TaMoIrCo5 (Amm2)

The starting structure is that of TaMoCo6 (P-6m2), with 1/6 of the Co replaced by Ir in one ordered arrangement.

The geometry is from PBE (VASP, 450 eV cutoff) under symmetry constraints. Single-point runs followed with LDA (GPAW). Values from the machine-learned potential SevenNet-0 follow a separate relaxation.

Computing times, on virtual CPUs of a shared server
Method | k-points | One run
PBE (VASP) | 9×8×8 | not given
LDA (GPAW) | 9×8×8 | 6.7 min on 8 CPUs
r2SCAN (VASP) | 9×8×8 | not given
SevenNet-0 | n/a | under 1 s on 1 CPU
One run is the wall time to compute the 8-atom cell from scratch, at fixed geometry with those k-points, plus any analysis of its bands, orbitals and charges, which differs between methods.

The density of states is a broadened average over interpolated bands, and can be 20% or more from the value at the Fermi level itself. Bulk TaMoIrCo5 was computed with parallel spins. At its relaxed geometry under PBE, one antiparallel start ends about 15 meV per magnetic atom higher, and no other order was tried.

The crystal is orthorhombic (Amm2). Its primitive cell in extended XYZ format, in Å:
8
Lattice="-4.1829 0 0 0 -2.6283 4.5057 0 2.6283 4.5057" pbc="T T T"
Co 0 -1.383 5.243
Co 0 1.383 5.243
Co -2.091 0 1.467
Co -2.091 1.317 3.778
Co -2.091 -1.317 3.778
Mo 0 0 2.995
Ta -2.091 0 5.952
Ir 0 0 7.59

Formation energy (eV/atom): PBE gives −0.204, SevenNet-0 gives −0.218
Spin moment per atom (μB): PBE gives 0.22, LDA gives 0.00
Volume per atom (Å³): PBE gives 12.38, SevenNet-0 gives 12.34
Bulk modulus (GPa): SevenNet-0 gives 240
Density of states at E_F (states/eV per atom): PBE gives 0.81, LDA gives 0.97

It has no band gap in PBE, and the states at the Fermi level are mainly Co d.

At 0 K, SevenNet-0 finds no imaginary vibration in a supercell of 64 atoms.